Relaxed structures: Ga3AlPAs3

In Ga3AlPAs3, one Al atom in 4 was replaced by Be, Sn or Hg. All runs used one cell of 32 atoms, in which the atoms and the lattice relaxed.

Ga3AlPAs3 (Pc), relaxed in HSE06:
{"group": "Pc", "cell": {"a": 6.894, "b": 6.891, "c": 6.892, "beta": 90.1}, "sites": [["Al", "2a", 0.8487, 0.0876, 0.3434], ["As", "2a", 0.3547, 0.3896, 0.3588], ["As", "2a", 0.6416, 0.1087, 0.6404], ["As", "2a", 0.8623, 0.3896, 0.1416], ["Ga", "2a", 0.1561, 0.398, 0.6651], ["Ga", "2a", 0.3354, 0.0897, 0.152], ["Ga", "2a", 0.6577, 0.4107, 0.8433], ["P", "2a", 0.1436, 0.1028, 0.8554]]}

Be substituting for Al in Ga3AlPAs3 (Pc), 1 in 4, relaxed in r2SCAN:
32
Lattice="6.8189 0.0072 -6.8151 -0.0282 -6.8619 -6.836 -0.0231 6.8712 -6.8454" pbc="T T T"
Be 5.768 -0.573 -15.999
As 5.842 -2.537 -14.701
Ga 2.263 -0.591 -14.717
As 4.418 0.663 -14.719
As 5.84 4.201 -14.63
P 0.938 -0.707 -12.69
As 2.404 2.664 -12.728
Al 5.748 -6.271 -12.556
Ga 4.473 -2.784 -12.644
Al 5.758 0.608 -12.618
Ga 4.449 4.121 -12.557
Ga 1.024 -2.721 -11.376
Ga 2.212 0.631 -11.252
As 5.847 -4.164 -11.225
As 4.325 -0.736 -11.201
As 5.859 2.68 -11.226
As 4.404 6.129 -11.071
As 2.403 -2.671 -9.289
P 0.83 0.661 -9.259
As 2.384 4.192 -9.286
Ga 4.466 -4.081 -9.155
Al 5.783 -0.599 -9.175
Ga 4.486 2.842 -9.158
Ga 1.023 2.686 -7.978
Ga 0.987 -4.099 -7.948
Ga 2.234 -0.6 -7.891
As 4.347 0.759 -7.774
As 2.421 2.667 -5.883
P 0.975 -0.703 -5.828
Ga 1.059 -2.733 -4.545
Ga 2.333 0.605 -4.442
P 0.975 0.726 -2.422

Be substituting for Al in Ga3AlPAs3 (Pc), 1 in 4, relaxed in PBEsol:
32
Lattice="6.773 0.001 -6.7758 -0.0289 -6.8251 -6.8036 -0.0299 6.8281 -6.8067" pbc="T T T"
Be 5.731 -0.584 -15.931
As 5.82 -2.492 -14.614
Ga 2.233 -0.595 -14.638
As 4.381 0.646 -14.645
As 5.813 4.186 -14.526
As 2.396 2.624 -12.678
Ga 4.441 -2.775 -12.584
P 0.915 -0.721 -12.637
Al 5.715 0.594 -12.554
Al 5.705 -6.249 -12.497
Ga 4.415 4.089 -12.477
Ga 1.015 -2.711 -11.319
As 5.818 -4.161 -11.152
Ga 2.181 0.626 -11.188
As 4.267 -0.757 -11.125
As 5.833 2.637 -11.142
As 4.361 6.068 -10.972
As 2.399 -2.642 -9.253
P 0.79 0.656 -9.226
As 2.369 4.175 -9.245
Ga 4.437 -4.057 -9.1
Al 5.749 -0.601 -9.136
Ga 4.456 2.829 -9.097
Ga 0.969 -4.077 -7.905
Ga 2.208 -0.597 -7.85
Ga 1.001 2.653 -7.934
As 4.3 0.761 -7.724
As 2.415 2.63 -5.866
P 0.962 -0.71 -5.803
Ga 1.052 -2.721 -4.527
Ga 2.323 0.6 -4.41
P 0.96 0.74 -2.421

Be substituting for Al in Ga3AlPAs3 (Pc), 1 in 4, relaxed in HSE06:
32
Lattice="6.8298 0.0039 -6.8413 -0.0108 -6.8456 -6.8482 -0.0078 6.8505 -6.8531" pbc="T T T"
Be 5.797 -0.568 -16.037
As 4.46 0.652 -14.753
As 5.88 -2.518 -14.725
Ga 2.3 -0.586 -14.743
As 5.879 4.195 -14.645
As 2.436 2.645 -12.755
Ga 4.5 -2.782 -12.68
P 0.959 -0.715 -12.728
Al 5.767 -6.271 -12.586
Al 5.776 0.594 -12.646
Ga 4.476 4.103 -12.584
Ga 1.056 -2.723 -11.4
Ga 2.234 0.62 -11.271
As 5.874 -4.167 -11.244
As 4.346 -0.745 -11.22
As 5.888 2.657 -11.239
As 4.428 6.1 -11.084
As 2.431 -2.659 -9.312
P 0.836 0.66 -9.293
As 2.405 4.183 -9.305
Ga 4.488 -4.071 -9.18
Al 5.796 -0.592 -9.198
Ga 4.505 2.836 -9.181
Ga 1.007 -4.083 -7.967
Ga 1.041 2.676 -7.995
Ga 2.25 -0.594 -7.908
As 4.362 0.758 -7.791
P 0.979 -0.709 -5.853
As 2.436 2.651 -5.9
Ga 1.073 -2.735 -4.561
Ga 2.343 0.594 -4.451
P 0.972 0.733 -2.443

Sn substituting for Al in Ga3AlPAs3 (Pc), 1 in 4, relaxed in r2SCAN:
32
Lattice="6.8881 0.0827 -6.8734 -0.0944 -6.8861 -6.885 -0.0107 6.9679 -6.9671" pbc="T T T"
Sn 5.964 -0.696 -16.396
Ga 2.235 -0.497 -14.911
As 4.41 0.799 -14.862
As 5.895 4.359 -14.832
As 5.794 -2.743 -14.654
As 2.408 2.764 -12.897
P 0.931 -0.578 -12.832
Al 5.774 0.684 -12.751
Ga 4.469 4.192 -12.802
Al 5.771 -6.178 -12.722
Ga 4.385 -2.787 -12.596
As 4.283 6.332 -11.54
Ga 0.85 -2.557 -11.38
Ga 2.286 0.726 -11.423
As 5.859 2.809 -11.385
As 5.891 -4.136 -11.279
As 4.378 -0.653 -11.309
As 2.442 4.323 -9.436
As 2.374 -2.664 -9.329
P 1.091 0.887 -9.322
Ga 4.493 2.891 -9.302
Ga 4.502 -4.029 -9.218
Al 5.805 -0.506 -9.241
Ga 1.001 -4.153 -8.017
Ga 1.095 2.917 -8.022
Ga 2.3 -0.571 -7.937
As 4.381 0.846 -7.849
P 0.926 -0.69 -5.929
As 2.331 2.848 -5.844
Ga 1.048 -2.737 -4.592
Ga 2.183 0.716 -4.544
P 0.972 0.717 -2.452

Sn substituting for Al in Ga3AlPAs3 (Pc), 1 in 4, relaxed in PBEsol:
32
Lattice="6.8451 0.0899 -6.8201 -0.1083 -6.8461 -6.8385 -0.0174 6.935 -6.9275" pbc="T T T"
Sn 5.932 -0.699 -16.318
Ga 2.2 -0.475 -14.823
As 4.362 0.803 -14.772
As 5.872 4.377 -14.712
As 5.748 -2.696 -14.528
P 0.91 -0.579 -12.766
As 2.403 2.727 -12.842
Al 5.718 0.674 -12.673
Ga 4.432 4.179 -12.711
Al 5.737 -6.133 -12.644
Ga 4.346 -2.786 -12.48
As 4.226 6.31 -11.462
Ga 0.81 -2.516 -11.297
Ga 2.253 0.731 -11.34
As 5.838 2.783 -11.301
As 5.882 -4.129 -11.168
As 4.319 -0.658 -11.206
As 2.438 4.332 -9.409
As 2.358 -2.64 -9.282
P 1.061 0.898 -9.261
Al 5.752 -0.478 -9.165
Ga 4.463 2.89 -9.241
Ga 4.475 -3.992 -9.132
Ga 0.969 -4.13 -7.963
Ga 1.092 2.918 -7.98
Ga 2.274 -0.575 -7.883
As 4.308 0.884 -7.762
P 0.894 -0.712 -5.909
As 2.309 2.834 -5.806
Ga 1.042 -2.724 -4.57
Ga 2.139 0.714 -4.525
P 0.944 0.727 -2.448

Sn substituting for Al in Ga3AlPAs3 (Pc), 1 in 4, relaxed in HSE06:
32
Lattice="6.8877 0.0767 -6.8736 -0.0887 -6.8868 -6.8855 -0.0104 6.962 -6.9609" pbc="T T T"
Sn 5.959 -0.695 -16.383
Ga 2.233 -0.501 -14.907
As 4.407 0.796 -14.851
As 5.908 4.361 -14.817
As 5.807 -2.738 -14.645
As 2.419 2.747 -12.9
P 0.928 -0.593 -12.83
Ga 4.478 4.178 -12.791
Al 5.775 -6.188 -12.72
Al 5.773 0.671 -12.743
Ga 4.396 -2.803 -12.585
As 4.28 6.317 -11.525
Ga 0.868 -2.573 -11.393
Ga 2.286 0.715 -11.42
As 5.874 2.794 -11.371
As 5.908 -4.155 -11.267
As 4.376 -0.667 -11.298
As 2.45 4.328 -9.444
As 2.379 -2.66 -9.339
P 1.082 0.884 -9.327
Ga 4.497 2.891 -9.295
Ga 4.508 -4.024 -9.212
Al 5.801 -0.505 -9.235
Ga 1.004 -4.154 -8.022
Ga 1.102 2.915 -8.027
Ga 2.298 -0.574 -7.937
As 4.374 0.848 -7.84
P 0.916 -0.702 -5.937
As 2.342 2.829 -5.855
Ga 1.053 -2.742 -4.598
Ga 2.174 0.706 -4.548
P 0.962 0.72 -2.459

Hg substituting for Al in Ga3AlPAs3 (Pc), 1 in 4, relaxed in r2SCAN:
32
Lattice="6.8887 0.0565 -6.8566 -0.0688 -6.8903 -6.8688 -0.013 6.9475 -6.9261" pbc="T T T"
Hg 5.898 -0.565 -16.224
Ga 2.23 -0.537 -14.834
As 5.906 4.3 -14.771
As 5.851 -2.697 -14.66
As 4.26 0.908 -14.665
As 2.446 2.705 -12.868
P 0.931 -0.639 -12.762
Al 5.791 0.672 -12.703
Ga 4.483 4.171 -12.724
Al 5.776 -6.244 -12.644
Ga 4.466 -2.814 -12.623
Ga 0.967 -2.667 -11.426
Ga 2.293 0.688 -11.373
As 4.308 6.251 -11.402
As 4.386 -0.696 -11.285
As 5.896 2.787 -11.324
As 5.904 -4.172 -11.246
As 2.457 4.3 -9.397
As 2.368 -2.666 -9.324
P 1.069 0.839 -9.32
Ga 4.478 -4.037 -9.204
Al 5.823 -0.55 -9.228
Ga 4.524 2.883 -9.238
Ga 0.992 -4.154 -7.999
Ga 1.1 2.85 -8.037
Ga 2.293 -0.57 -7.934
As 4.399 0.807 -7.824
P 0.932 -0.702 -5.919
As 2.414 2.752 -5.896
Ga 1.061 -2.747 -4.586
Ga 2.238 0.652 -4.528
P 0.972 0.712 -2.454

Hg substituting for Al in Ga3AlPAs3 (Pc), 1 in 4, relaxed in PBEsol:
32
Lattice="6.8487 0.0557 -6.815 -0.0726 -6.8509 -6.8317 -0.0178 6.9076 -6.8885" pbc="T T T"
Hg 5.856 -0.55 -16.134
Ga 2.202 -0.539 -14.753
As 5.882 4.292 -14.671
As 5.826 -2.653 -14.566
As 4.211 0.914 -14.574
As 2.441 2.667 -12.819
P 0.912 -0.647 -12.706
Al 5.742 -6.213 -12.577
Al 5.76 0.662 -12.642
Ga 4.452 4.144 -12.649
Ga 4.437 -2.807 -12.545
Ga 0.944 -2.641 -11.357
Ga 2.27 0.684 -11.31
As 4.264 6.202 -11.31
As 5.894 -4.163 -11.165
As 4.339 -0.706 -11.212
As 5.875 2.751 -11.245
As 2.447 4.288 -9.364
As 2.361 -2.638 -9.286
P 1.045 0.834 -9.276
Ga 4.451 -4.007 -9.154
Al 5.787 -0.543 -9.181
Ga 4.495 2.87 -9.183
Ga 0.976 -4.134 -7.956
Ga 1.087 2.83 -7.993
Ga 2.28 -0.572 -7.885
As 4.35 0.82 -7.761
P 0.919 -0.715 -5.898
As 2.403 2.727 -5.871
Ga 1.056 -2.73 -4.565
Ga 2.216 0.651 -4.502
P 0.955 0.719 -2.452

Hg substituting for Al in Ga3AlPAs3 (Pc), 1 in 4, relaxed in HSE06:
32
Lattice="6.8925 0.0512 -6.8647 -0.0647 -6.8811 -6.878 -0.0123 6.9313 -6.9284" pbc="T T T"
Hg 5.887 -0.555 -16.221
Ga 2.227 -0.539 -14.848
As 5.921 4.29 -14.775
As 5.865 -2.689 -14.669
As 4.251 0.909 -14.663
As 2.457 2.688 -12.884
P 0.928 -0.648 -12.781
Al 5.78 -6.247 -12.656
Al 5.793 0.654 -12.713
Ga 4.492 4.151 -12.732
Ga 4.478 -2.826 -12.634
Ga 0.977 -2.678 -11.446
Ga 2.295 0.675 -11.385
As 4.309 6.224 -11.393
As 5.924 -4.179 -11.251
As 4.386 -0.711 -11.288
As 5.908 2.763 -11.328
As 2.467 4.298 -9.418
As 2.38 -2.658 -9.345
P 1.062 0.831 -9.339
Ga 4.488 -4.029 -9.214
Al 5.823 -0.548 -9.236
Ga 4.533 2.878 -9.245
Ga 1.107 2.84 -8.052
Ga 0.997 -4.147 -8.011
Ga 2.296 -0.569 -7.943
As 4.4 0.804 -7.821
P 0.928 -0.709 -5.934
As 2.423 2.736 -5.913
Ga 1.065 -2.747 -4.595
Ga 2.238 0.642 -4.537
P 0.964 0.715 -2.467
